Relaxed structures: Al2InGaTeSe3

Biaxial strain was applied to a sheet of Al2InGaTeSe3 in its plane. Positive strain is tensile. Only the atoms relaxed in the strained cells.

A sheet of Al2InGaTeSe3, -2% biaxial strain in its plane, relaxed in LDA:
8
Lattice="6.5167 0 0 0 3.759 0 0 0 18.1533" pbc="T T F"
Te 3.288 1.88 6.474
Se 0.191 0 6.563
Al 5.615 1.88 7.582
Ga 2.236 0 7.962
In 5.637 1.88 10.189
Al 2.233 0 10.455
Se 3.344 1.88 11.477
Se 0.174 0 11.655

A sheet of Al2InGaTeSe3, -1% biaxial strain in its plane, relaxed in LDA:
8
Lattice="6.5831 0 0 0 3.7974 0 0 0 18.1533" pbc="T T F"
Te 3.324 1.899 6.494
Se 0.188 0 6.58
Al 5.672 1.899 7.584
Ga 2.256 0 7.96
In 5.697 1.899 10.194
Al 2.257 0 10.452
Se 3.374 1.899 11.455
Se 0.182 0 11.638

A sheet of Al2InGaTeSe3, +1% biaxial strain in its plane, relaxed in LDA:
8
Lattice="6.7161 0 0 0 3.8741 0 0 0 18.1533" pbc="T T F"
Te 3.398 1.937 6.531
Se 0.183 0 6.618
Al 5.787 1.937 7.589
Ga 2.3 0 7.956
In 5.812 1.937 10.205
Al 2.304 0 10.445
Se 3.432 1.937 11.412
Se 0.198 0 11.602

A sheet of Al2InGaTeSe3, +2% biaxial strain in its plane, relaxed in LDA:
8
Lattice="6.7826 0 0 0 3.9125 0 0 0 18.1533" pbc="T T F"
Te 3.435 1.956 6.548
Se 0.181 0 6.638
Al 5.844 1.956 7.592
Ga 2.323 0 7.953
In 5.869 1.956 10.21
Al 2.328 0 10.442
Se 3.46 1.956 11.391
Se 0.206 0 11.584
